Relaxed structures: BaRuO3

In BaRuO3, one Ru atom in 6 (site 2 of 2) was replaced by Mg or Sn. All runs used one cell of 30 atoms, in which the atoms and the lattice relaxed.

Mg substituting for Ru (site 2 of 2) in BaRuO3 (R-3m), 1 in 6, relaxed in r2SCAN (VASP):
30
Lattice="-5.7604 0 0 2.8802 4.9886 0 -2.8802 1.6629 -14.3921" pbc="T T T"
Ru -2.88 4.989 -13.355
O -2.88 3.447 -12.088
O -4.216 5.76 -12.088
O -1.545 5.76 -12.088
Ba -5.76 3.326 -11.891
Ru -2.88 4.989 -10.808
O -5.76 1.551 -9.574
Ba -2.88 1.663 -9.588
O -4.224 4.213 -9.574
O -1.537 4.213 -9.574
Ru -2.88 4.989 -8.285
O -2.88 3.38 -7.228
O -4.273 5.793 -7.228
O -1.487 5.793 -7.228
Ba 0 3.326 -7.011
Mg -2.88 1.663 -6.22
Ba -2.88 4.989 -4.764
O -4.219 2.436 -4.746
O -1.541 2.436 -4.746
O 0 5.106 -4.746
Ru -2.88 1.663 -3.59
Ba 0 3.326 -2.604
O -4.23 0.883 -2.312
O -1.53 0.883 -2.312
O -2.88 3.222 -2.312
Ru -2.88 1.663 -1.094
O -2.88 0.013 -0.006
O -4.309 2.488 -0.006
O -1.452 2.488 -0.006
Ba -2.88 4.989 -0.029

Mg substituting for Ru (site 2 of 2) in BaRuO3 (R-3m), 1 in 6, relaxed in PBEsol (VASP):
30
Lattice="-5.7019 0 0 2.851 4.938 0 -2.851 1.646 -14.3609" pbc="T T T"
Ru -2.851 4.938 -13.331
O -2.851 3.405 -12.071
O -4.179 5.705 -12.071
O -1.523 5.705 -12.071
Ba -5.702 3.292 -11.861
Ru -2.851 4.938 -10.794
O -5.702 1.543 -9.563
O -4.187 4.167 -9.563
O -1.515 4.167 -9.563
Ba -2.851 1.646 -9.528
Ru -2.851 4.938 -8.28
O -2.851 3.346 -7.214
O -4.23 5.734 -7.214
O -1.472 5.734 -7.214
Ba 0 3.292 -6.956
Mg -2.851 1.646 -6.196
Ba -2.851 4.938 -4.766
O -4.19 2.419 -4.731
O -1.512 2.419 -4.731
O 0 5.038 -4.731
Ru -2.851 1.646 -3.575
Ba 0 3.292 -2.613
O -4.195 0.87 -2.303
O -1.507 0.87 -2.303
O -2.851 3.198 -2.303
Ru -2.851 1.646 -1.086
O -2.851 0.014 -0.006
O -4.265 2.462 -0.006
O -1.437 2.462 -0.006
Ba -2.851 4.938 -0.04

Sn substituting for Ru (site 2 of 2) in BaRuO3 (R-3m), 1 in 6, relaxed in r2SCAN (VASP):
30
Lattice="-5.7899 0.0045 -0.0026 2.8911 5.0075 0 -2.9029 1.676 -14.5802" pbc="T T T"
Ba -5.702 6.628 -14.578
O -7.054 4.07 -14.438
Ru -2.795 4.95 -13.517
O -4.17 5.744 -12.295
O -2.844 3.446 -12.185
O -1.518 5.744 -12.185
Ba -5.749 3.317 -12.078
Ru -2.897 5.009 -10.928
Ba -2.938 1.694 -9.922
O -5.838 1.614 -9.752
O -4.319 4.246 -9.752
O -1.603 4.262 -9.581
Ru -3.042 5.092 -8.47
O -1.718 0.99 -7.554
Ba -0.158 3.427 -7.364
O -4.662 0.965 -7.182
O -3.168 3.552 -7.182
Sn -3.045 1.755 -6.255
O -1.619 2.474 -4.872
O -0.062 5.169 -4.872
O -4.288 2.473 -4.709
Ba -2.958 5.044 -4.746
Ru -2.89 1.666 -3.51
Ba 0.01 3.33 -2.6
O -1.477 0.85 -2.351
O -4.194 0.859 -2.229
O -2.843 3.199 -2.229
Ru -2.787 1.607 -1.044
O -1.305 2.404 -0.014
O 0.155 4.932 -0.014

Sn substituting for Ru (site 2 of 2) in BaRuO3 (R-3m), 1 in 6, relaxed in PBEsol (VASP):
30
Lattice="-5.7331 0.0071 -0.0068 2.8604 4.9544 0 -2.8857 1.6661 -14.5474" pbc="T T T"
Ba -5.614 6.542 -14.549
O -6.927 3.997 -14.365
Ru -2.731 4.877 -13.482
O -4.122 5.68 -12.3
O -2.799 3.387 -12.15
O -1.474 5.682 -12.15
Ba -5.672 3.272 -12.065
Ru -2.871 4.958 -10.915
Ba -2.921 1.684 -9.953
O -5.799 1.616 -9.754
O -4.301 4.211 -9.754
O -1.62 4.236 -9.527
Ru -3.068 5.072 -8.449
O -1.8 1.037 -7.63
Ba -0.218 3.427 -7.365
O -4.739 1.01 -7.12
O -3.246 3.596 -7.12
Sn -3.066 1.768 -6.246
O -1.615 2.467 -4.87
O -0.085 5.116 -4.87
O -4.271 2.463 -4.655
Ba -2.951 5.004 -4.722
Ru -2.857 1.647 -3.507
Ba 0.013 3.293 -2.584
O -1.434 0.826 -2.372
O -4.13 0.838 -2.202
O -2.793 3.154 -2.202
Ru -2.713 1.564 -1.037
O -1.221 2.341 -0.031
O 0.22 4.838 -0.031
